Relaxed structures: RbKNa2SeS

In RbKNa2SeS, every K atom was replaced by Li, Ag or Cs. Each began in the structure of RbKNa2SeS, and the atoms and the lattice relaxed within its symmetry.

RbKNa2SeS (Imm2), relaxed in rev-vdW-DF2 (VASP):
{"group": "Imm2", "cell": {"a": 6.647, "b": 6.666, "c": 15.271}, "sites": [["K", "2b", 0, 0.5, 0.3495], ["K", "2b", 0, 0.5, 0.8546], ["Na", "8e", 0.2497, 0.2562, 0.176], ["Rb", "2a", 0, 0, 0.503], ["Rb", "2a", 0, 0, 0.9963], ["S", "2a", 0, 0, 0.7798], ["S", "2b", 0, 0.5, 0.071], ["Se", "2a", 0, 0, 0.2855], ["Se", "2b", 0, 0.5, 0.5663]]}

RbKNa2SeS (Imm2), relaxed in r2SCAN+SOC (our DFT code):
{"group": "Imm2", "cell": {"a": 6.683, "b": 6.703, "c": 15.249}, "sites": [["K", "2b", 0, 0.5, 0.3488], ["K", "2b", 0, 0.5, 0.8538], ["Na", "8e", 0.2498, 0.2562, 0.176], ["Rb", "2a", 0, 0, 0.5037], ["Rb", "2a", 0, 0, 0.9969], ["S", "2a", 0, 0, 0.7784], ["S", "2b", 0, 0.5, 0.0726], ["Se", "2a", 0, 0, 0.2843], ["Se", "2b", 0, 0.5, 0.5675]]}

RbKNa2SeS (Imm2), relaxed in HSE06 (our DFT code):
{"group": "Imm2", "cell": {"a": 6.693, "b": 6.714, "c": 15.312}, "sites": [["K", "2b", 0, 0.5, 0.3491], ["K", "2b", 0, 0.5, 0.8536], ["Na", "8e", 0.2498, 0.2565, 0.176], ["Rb", "2a", 0, 0, 0.5034], ["Rb", "2a", 0, 0, 0.9969], ["S", "2a", 0, 0, 0.7787], ["S", "2b", 0, 0.5, 0.0725], ["Se", "2a", 0, 0, 0.2846], ["Se", "2b", 0, 0.5, 0.5673]]}

RbKNa2SeS (Imm2), relaxed in vdW-DF2 (SIESTA):
{"group": "Imm2", "cell": {"a": 6.762, "b": 6.781, "c": 15.627}, "sites": [["K", "2b", 0, 0.5, 0.3503], ["K", "2b", 0, 0.5, 0.8546], ["Na", "8e", 0.2495, 0.2563, 0.1761], ["Rb", "2a", 0, 0, 0.5023], ["Rb", "2a", 0, 0, 0.9957], ["S", "2a", 0, 0, 0.7798], ["S", "2b", 0, 0.5, 0.0709], ["Se", "2a", 0, 0, 0.2854], ["Se", "2b", 0, 0.5, 0.5666]]}

RbLiNa2SeS (Imm2), unstable to distortion according to a learned potential, relaxed in PBEsol (our DFT code):
{"group": "Imm2", "cell": {"a": 6.615, "b": 6.642, "c": 14.179}, "sites": [["Li", "2b", 0, 0.5, 0.3718], ["Li", "2b", 0, 0.5, 0.8847], ["Na", "8e", 0.2494, 0.2543, 0.1751], ["Rb", "2a", 0, 0, 0.5035], ["Rb", "2a", 0, 0, 0.9912], ["S", "2a", 0, 0, 0.7739], ["S", "2b", 0, 0.5, 0.0525], ["Se", "2a", 0, 0, 0.2839], ["Se", "2b", 0, 0.5, 0.5484]]}

RbLiNa2SeS (Imm2), unstable to distortion according to a learned potential, relaxed in r2SCAN+SOC (our DFT code):
{"group": "Imm2", "cell": {"a": 6.706, "b": 6.73, "c": 14.176}, "sites": [["Li", "2b", 0, 0.5, 0.3735], ["Li", "2b", 0, 0.5, 0.8866], ["Na", "8e", 0.2496, 0.2546, 0.1748], ["Rb", "2a", 0, 0, 0.5039], ["Rb", "2a", 0, 0, 0.992], ["S", "2a", 0, 0, 0.7712], ["S", "2b", 0, 0.5, 0.0536], ["Se", "2a", 0, 0, 0.2808], ["Se", "2b", 0, 0.5, 0.5492]]}

RbLiNa2SeS (Imm2), unstable to distortion according to a learned potential, relaxed in HSE06 (our DFT code):
{"group": "Imm2", "cell": {"a": 6.721, "b": 6.748, "c": 14.194}, "sites": [["Li", "2b", 0, 0.5, 0.3745], ["Li", "2b", 0, 0.5, 0.8885], ["Na", "8e", 0.2497, 0.2546, 0.1751], ["Rb", "2a", 0, 0, 0.5032], ["Rb", "2a", 0, 0, 0.9909], ["S", "2a", 0, 0, 0.7707], ["S", "2b", 0, 0.5, 0.053], ["Se", "2a", 0, 0, 0.2807], ["Se", "2b", 0, 0.5, 0.5483]]}

RbLiNa2SeS (Imm2), unstable to distortion according to a learned potential, relaxed in vdW-DF2 (SIESTA):
{"group": "Imm2", "cell": {"a": 6.801, "b": 6.829, "c": 14.525}, "sites": [["Li", "2b", 0, 0.5, 0.3742], ["Li", "2b", 0, 0.5, 0.8866], ["Na", "8e", 0.2494, 0.2548, 0.1754], ["Rb", "2a", 0, 0, 0.5024], ["Rb", "2a", 0, 0, 0.9905], ["S", "2a", 0, 0, 0.7716], ["S", "2b", 0, 0.5, 0.0529], ["Se", "2a", 0, 0, 0.281], ["Se", "2b", 0, 0.5, 0.5493]]}

RbAgNa2SeS (Imm2), unstable to distortion according to a learned potential, relaxed in PBEsol (our DFT code):
{"group": "Imm2", "cell": {"a": 6.542, "b": 6.585, "c": 14.131}, "sites": [["Ag", "2b", 0, 0.5, 0.3686], ["Ag", "2b", 0, 0.5, 0.8799], ["Na", "8e", 0.2483, 0.2544, 0.1774], ["Rb", "2a", 0, 0, 0.5021], ["Rb", "2a", 0, 0, 0.9874], ["S", "2a", 0, 0, 0.7737], ["S", "2b", 0, 0.5, 0.0527], ["Se", "2a", 0, 0, 0.2861], ["Se", "2b", 0, 0.5, 0.5498]]}

RbAgNa2SeS (Imm2), unstable to distortion according to a learned potential, relaxed in r2SCAN+SOC (our DFT code):
{"group": "Imm2", "cell": {"a": 6.632, "b": 6.67, "c": 14.217}, "sites": [["Ag", "2b", 0, 0.5, 0.3701], ["Ag", "2b", 0, 0.5, 0.8816], ["Na", "8e", 0.2487, 0.2548, 0.1771], ["Rb", "2a", 0, 0, 0.5015], ["Rb", "2a", 0, 0, 0.9874], ["S", "2a", 0, 0, 0.7709], ["S", "2b", 0, 0.5, 0.0556], ["Se", "2a", 0, 0, 0.2825], ["Se", "2b", 0, 0.5, 0.5522]]}

RbAgNa2SeS (Imm2), unstable to distortion according to a learned potential, relaxed in HSE06 (our DFT code):
{"group": "Imm2", "cell": {"a": 6.693, "b": 6.735, "c": 14.251}, "sites": [["Ag", "2b", 0, 0.5, 0.3713], ["Ag", "2b", 0, 0.5, 0.8829], ["Na", "8e", 0.2489, 0.255, 0.1771], ["Rb", "2a", 0, 0, 0.5014], ["Rb", "2a", 0, 0, 0.9873], ["S", "2a", 0, 0, 0.7695], ["S", "2b", 0, 0.5, 0.0558], ["Se", "2a", 0, 0, 0.2814], ["Se", "2b", 0, 0.5, 0.5521]]}

RbAgNa2SeS (Imm2), unstable to distortion according to a learned potential, relaxed in vdW-DF2 (SIESTA):
{"group": "Imm2", "cell": {"a": 6.795, "b": 6.834, "c": 14.475}, "sites": [["Ag", "2b", 0, 0.5, 0.3671], ["Ag", "2b", 0, 0.5, 0.8783], ["Na", "8e", 0.2491, 0.2556, 0.1787], ["Rb", "2a", 0, 0, 0.5002], ["Rb", "2a", 0, 0, 0.9872], ["S", "2a", 0, 0, 0.7698], ["S", "2b", 0, 0.5, 0.058], ["Se", "2a", 0, 0, 0.28], ["Se", "2b", 0, 0.5, 0.555]]}

RbCsNa2SeS (Imm2), relaxed in r2SCAN (our DFT code):
{"group": "Imm2", "cell": {"a": 6.851, "b": 6.868, "c": 15.733}, "sites": [["Cs", "2b", 0, 0.5, 0.349], ["Cs", "2b", 0, 0.5, 0.8541], ["Na", "8e", 0.2497, 0.2426, 0.6753], ["Rb", "2a", 0, 0, 0.002], ["Rb", "2a", 0, 0, 0.504], ["S", "2a", 0, 0, 0.772], ["S", "2b", 0, 0.5, 0.0782], ["Se", "2a", 0, 0, 0.276], ["Se", "2b", 0, 0.5, 0.5736]]}

RbCsNa2SeS (Imm2), relaxed in rev-vdW-DF2 (VASP):
{"group": "Imm2", "cell": {"a": 6.805, "b": 6.823, "c": 15.718}, "sites": [["Cs", "2b", 0, 0.5, 0.3498], ["Cs", "2b", 0, 0.5, 0.8549], ["Na", "8e", 0.2497, 0.2425, 0.6753], ["Rb", "2a", 0, 0, 0.0005], ["Rb", "2a", 0, 0, 0.5029], ["S", "2a", 0, 0, 0.7741], ["S", "2b", 0, 0.5, 0.0767], ["Se", "2a", 0, 0, 0.2776], ["Se", "2b", 0, 0.5, 0.5723]]}

RbCsNa2SeS (Imm2), relaxed in r2SCAN+SOC (our DFT code):
{"group": "Imm2", "cell": {"a": 6.851, "b": 6.868, "c": 15.733}, "sites": [["Cs", "2b", 0, 0.5, 0.349], ["Cs", "2b", 0, 0.5, 0.8541], ["Na", "8e", 0.2497, 0.2426, 0.6753], ["Rb", "2a", 0, 0, 0.002], ["Rb", "2a", 0, 0, 0.504], ["S", "2a", 0, 0, 0.772], ["S", "2b", 0, 0.5, 0.0782], ["Se", "2a", 0, 0, 0.276], ["Se", "2b", 0, 0.5, 0.5736]]}

RbCsNa2SeS (Imm2), relaxed in vdW-DF2 (SIESTA):
{"group": "Imm2", "cell": {"a": 6.92, "b": 6.937, "c": 16.164}, "sites": [["Cs", "2b", 0, 0.5, 0.3504], ["Cs", "2b", 0, 0.5, 0.8551], ["Na", "8e", 0.2497, 0.2423, 0.6752], ["Rb", "2a", 0, 0, 0.0008], ["Rb", "2a", 0, 0, 0.5026], ["S", "2a", 0, 0, 0.7742], ["S", "2b", 0, 0.5, 0.0766], ["Se", "2a", 0, 0, 0.2775], ["Se", "2b", 0, 0.5, 0.5723]]}

RbAgNa2SeS (Imm2), held on the lattice of RbKNa2SeS, relaxed in r2SCAN (our DFT code):
{"group": "Imm2", "cell": {"a": 6.684, "b": 6.703, "c": 15.247}, "sites": [["Ag", "2b", 0, 0.5, 0.3798], ["Ag", "2b", 0, 0.5, 0.8928], ["Na", "8e", 0.249, 0.2539, 0.177], ["Rb", "2a", 0, 0, 0.4951], ["Rb", "2a", 0, 0, 0.9785], ["S", "2a", 0, 0, 0.7677], ["S", "2b", 0, 0.5, 0.0548], ["Se", "2a", 0, 0, 0.2827], ["Se", "2b", 0, 0.5, 0.5505]]}

RbAgNa2SeS (Imm2), held on the lattice of RbKNa2SeS, relaxed in PBEsol (our DFT code):
{"group": "Imm2", "cell": {"a": 6.619, "b": 6.639, "c": 15.233}, "sites": [["Ag", "2b", 0, 0.5, 0.3793], ["Ag", "2b", 0, 0.5, 0.8927], ["Na", "8e", 0.2488, 0.2536, 0.1774], ["Rb", "2a", 0, 0, 0.4949], ["Rb", "2a", 0, 0, 0.9776], ["S", "2a", 0, 0, 0.7697], ["S", "2b", 0, 0.5, 0.0524], ["Se", "2a", 0, 0, 0.2858], ["Se", "2b", 0, 0.5, 0.5482]]}

RbAgNa2SeS (Imm2), held on the lattice of RbKNa2SeS, relaxed in r2SCAN+SOC (our DFT code):
{"group": "Imm2", "cell": {"a": 6.683, "b": 6.702, "c": 15.249}, "sites": [["Ag", "2b", 0, 0.5, 0.3797], ["Ag", "2b", 0, 0.5, 0.8929], ["Na", "8e", 0.249, 0.254, 0.177], ["Rb", "2a", 0, 0, 0.4951], ["Rb", "2a", 0, 0, 0.9784], ["S", "2a", 0, 0, 0.7678], ["S", "2b", 0, 0.5, 0.0548], ["Se", "2a", 0, 0, 0.2828], ["Se", "2b", 0, 0.5, 0.5505]]}

RbAgNa2SeS (Imm2), held on the lattice of RbKNa2SeS, relaxed in HSE06 (our DFT code):
{"group": "Imm2", "cell": {"a": 6.693, "b": 6.714, "c": 15.312}, "sites": [["Ag", "2b", 0, 0.5, 0.3798], ["Ag", "2b", 0, 0.5, 0.8927], ["Na", "8e", 0.2492, 0.2541, 0.1772], ["Rb", "2a", 0, 0, 0.4955], ["Rb", "2a", 0, 0, 0.9792], ["S", "2a", 0, 0, 0.7675], ["S", "2b", 0, 0.5, 0.0541], ["Se", "2a", 0, 0, 0.2827], ["Se", "2b", 0, 0.5, 0.5498]]}

RbAgNa2SeS (Imm2), held on the lattice of RbKNa2SeS, relaxed in vdW-DF2 (SIESTA):
{"group": "Imm2", "cell": {"a": 6.762, "b": 6.781, "c": 15.627}, "sites": [["Ag", "2b", 0, 0.5, 0.3734], ["Ag", "2b", 0, 0.5, 0.8886], ["Na", "8e", 0.2493, 0.2535, 0.1784], ["Rb", "2a", 0, 0, 0.4947], ["Rb", "2a", 0, 0, 0.978], ["S", "2a", 0, 0, 0.7688], ["S", "2b", 0, 0.5, 0.0569], ["Se", "2a", 0, 0, 0.2835], ["Se", "2b", 0, 0.5, 0.5526]]}
